Crystal record: Na2Ni2PtO4 (Immm)

Na2Ni2PtO4 was modelled from Na2Pd3O4 (Immm) by replacing Pd by Pt, then replacing 66.7% of the Pt by Ni in an ordered pattern.

We optimised the atoms and lattice with plane-wave r2SCAN in VASP, keeping the symmetry. For comparison we relaxed it with PBEsol (Quantum ESPRESSO) and the machine-learned potential MACE-MPA-0.

Computing times, on virtual CPUs of a shared Intel Xeon server
Method | k-points | One run
r2SCAN (VASP) | 10×10×10 | not given
PBEsol (Quantum ESPRESSO) | 10×10×10 | 5.2 min on 16 CPUs
MACE-MPA-0 | n/a | under 1 s on 1 CPU
PBEsol+DMFT (w2dynamics) | 12×12×12 | not given
One run is the wall time to compute the 9-atom cell from scratch, at fixed geometry with those k-points, plus any analysis of its bands, orbitals and charges, which differs between methods. DMFT's k-points and times are for primitive cells, which can have fewer atoms, and one run covers its bands and all the iterations of its loop.

The density of states is a broadened average over interpolated bands, and can be 20% or more from the value at the Fermi level itself. The spins were started parallel, and another order may lie lower.

Method | Formation energy (eV/atom) | Spin moment per atom (μB) | Volume per atom (Å³) | Density of states within 0.4 eV of E_F (states/eV per atom)
r2SCAN | −1.192 | 0.02 | 10.87 | 0.26
PBEsol | −1.011 | 0.02 | 10.89 | 0.34
MACE-MPA-0 | n/a | n/a | 11.73 | n/a

It has no band gap in r2SCAN, and the states at the Fermi level are mainly Ni d. Dynamical mean-field theory (PBEsol+DMFT in w2dynamics; U = 8.9 eV and J = 0.93 eV on Ni d; a static U of 8 eV on O p) describes the paramagnet at 600 K. Such results depend on U and J, and some true Mott insulators stay metals. The paramagnet is a bad metal, in which d electrons of Ni scatter too strongly to form quasiparticles, so it has no mass enhancement. It has unscreened d moments of up to 1.8 μB.

At 0 K, MACE-MPA-0 finds almost no stiffness against one strain. Its r2SCAN energy of mixing from Na2Pt3O4 and Na2Ni3O4 in the Immm structure is −13 meV/atom.

data_Na2Ni2PtO4
_symmetry_space_group_name_H-M 'Immm'
_symmetry_Int_Tables_number 71
_cell_length_a 2.846
_cell_length_b 5.342
_cell_length_c 12.87
_cell_angle_alpha 90
_cell_angle_beta 90
_cell_angle_gamma 90
loop_
_atom_site_label
_atom_site_fract_x
_atom_site_fract_y
_atom_site_fract_z
O1 0 0.2321 0.3845
Na1 0 0 0.2059
Pt1 0.5 0 0
Ni1 0 0.5 0.1041